Orthorhombic Ta2WGe6 from first principles

This crystal was derived from V2WGe6 (C222; itself made from Ti2WSi6 by substitution) by replacing V by Ta.

How was it computed?
The geometry is from PBE (VASP, 500 eV cutoff) under symmetry constraints. Values from the machine-learned potential PET-MAD-S 1.6 and LDA (GPAW) follow a separate relaxation.

Computing times, on virtual CPUs of a shared server
Method | k-points | One run
PBE (VASP) | 8×8×5 | not given
LDA (GPAW) | 8×8×5 | 2.7 min on 2 CPUs
r2SCAN (GPAW) | 8×8×5 | 4.9 min on 4 CPUs
PET-MAD-S 1.6 | n/a | under 1 s on 1 CPU
One run is the wall time to compute the 9-atom cell from scratch, at fixed geometry with those k-points, plus any analysis of its bands, orbitals and charges, which differs between methods.

The density of states is a broadened average over interpolated bands, and can be 20% or more from the value at the Fermi level itself.

Where are the atoms?
The crystal is orthorhombic (C222). Its primitive cell in extended XYZ format, in Å:
9
Lattice="2.4789 -4.3282 0 2.4789 4.3282 0 0 0 6.7572" pbc="T T T"
Ta 1.239 -2.164 4.491
Ta 1.239 2.164 2.266
Ge 2.479 2.893 0
Ge 1.225 0.701 4.52
Ge 3.733 0.701 2.237
Ge 2.479 -2.893 0
Ge 3.733 -0.701 4.52
Ge 1.225 -0.701 2.237
W 2.479 0 0

What is known of its stability?
At 0 K, PET-MAD-S 1.6 finds no imaginary vibration in a supercell of 72 atoms.

What does the calculation predict?
Formation energy (eV/atom): PBE gives −0.090, PET-MAD-S 1.6 gives −0.061, LDA gives −0.206
Volume per atom (Å³): PBE gives 16.11, PET-MAD-S 1.6 gives 15.58, LDA gives 15.19
Bulk modulus (GPa): PET-MAD-S 1.6 gives 151
Density of states at E_F (states/eV per atom): PBE gives 0.30, LDA gives 0.29

It has no band gap in PBE, and the states at the Fermi level are mainly Ta d and W d.